Relaxed structures: Sr3Hf2ZrO9

In Sr3Hf2ZrO9, every Zr atom was replaced by Ti, Nb, Sn or Ta. Each began in the structure of Sr3Hf2ZrO9, and the atoms and the lattice relaxed within its symmetry.

Sr3Hf2TiO9 (P4/mmm), unstable to distortion according to a learned potential, relaxed in r2SCAN (VASP):
{"group": "P4/mmm", "cell": {"a": 4.056, "c": 12.091}, "sites": [["Hf", "2g", 0, 0, 0.3298], ["O", "1b", 0, 0, 0.5], ["O", "2f", 0, 0.5, 0], ["O", "2g", 0, 0, 0.1583], ["O", "4i", 0, 0.5, 0.3297], ["Sr", "1d", 0.5, 0.5, 0.5], ["Sr", "2h", 0.5, 0.5, 0.1568], ["Ti", "1a", 0, 0, 0]]}

Sr3Hf2TiO9 (P4/mmm), unstable to distortion according to a learned potential, relaxed in PBEsol (VASP):
{"group": "P4/mmm", "cell": {"a": 4.045, "c": 12.052}, "sites": [["Hf", "2g", 0, 0, 0.3297], ["O", "1b", 0, 0, 0.5], ["O", "2f", 0, 0.5, 0], ["O", "2g", 0, 0, 0.1581], ["O", "4i", 0, 0.5, 0.3296], ["Sr", "1d", 0.5, 0.5, 0.5], ["Sr", "2h", 0.5, 0.5, 0.1562], ["Ti", "1a", 0, 0, 0]]}

Sr3Hf2NbO9 (P4/mmm), relaxed in r2SCAN (VASP):
{"group": "P4/mmm", "cell": {"a": 4.08, "c": 12.282}, "sites": [["Hf", "2g", 0, 0, 0.3325], ["Nb", "1a", 0, 0, 0], ["O", "1b", 0, 0, 0.5], ["O", "2f", 0, 0.5, 0], ["O", "2g", 0, 0, 0.1648], ["O", "4i", 0, 0.5, 0.3318], ["Sr", "1d", 0.5, 0.5, 0.5], ["Sr", "2h", 0.5, 0.5, 0.1656]]}

Sr3Hf2NbO9 (P4/mmm), relaxed in PBEsol (VASP):
{"group": "P4/mmm", "cell": {"a": 4.067, "c": 12.237}, "sites": [["Hf", "2g", 0, 0, 0.3323], ["Nb", "1a", 0, 0, 0], ["O", "1b", 0, 0, 0.5], ["O", "2f", 0, 0.5, 0], ["O", "2g", 0, 0, 0.1643], ["O", "4i", 0, 0.5, 0.3314], ["Sr", "1d", 0.5, 0.5, 0.5], ["Sr", "2h", 0.5, 0.5, 0.1656]]}

Sr3Hf2SnO9 (P4/mmm), unstable to distortion according to a learned potential, relaxed in r2SCAN (VASP):
{"group": "P4/mmm", "cell": {"a": 4.099, "c": 12.244}, "sites": [["Hf", "2g", 0, 0, 0.3327], ["O", "1b", 0, 0, 0.5], ["O", "2f", 0, 0.5, 0], ["O", "2g", 0, 0, 0.1652], ["O", "4i", 0, 0.5, 0.3332], ["Sn", "1a", 0, 0, 0], ["Sr", "1d", 0.5, 0.5, 0.5], ["Sr", "2h", 0.5, 0.5, 0.1642]]}

Sr3Hf2TaO9 (P4/mmm), relaxed in PBEsol (VASP):
{"group": "P4/mmm", "cell": {"a": 4.067, "c": 12.238}, "sites": [["Hf", "2g", 0, 0, 0.3323], ["O", "1b", 0, 0, 0.5], ["O", "2f", 0, 0.5, 0], ["O", "2g", 0, 0, 0.1639], ["O", "4i", 0, 0.5, 0.3309], ["Sr", "1d", 0.5, 0.5, 0.5], ["Sr", "2h", 0.5, 0.5, 0.1675], ["Ta", "1a", 0, 0, 0]]}
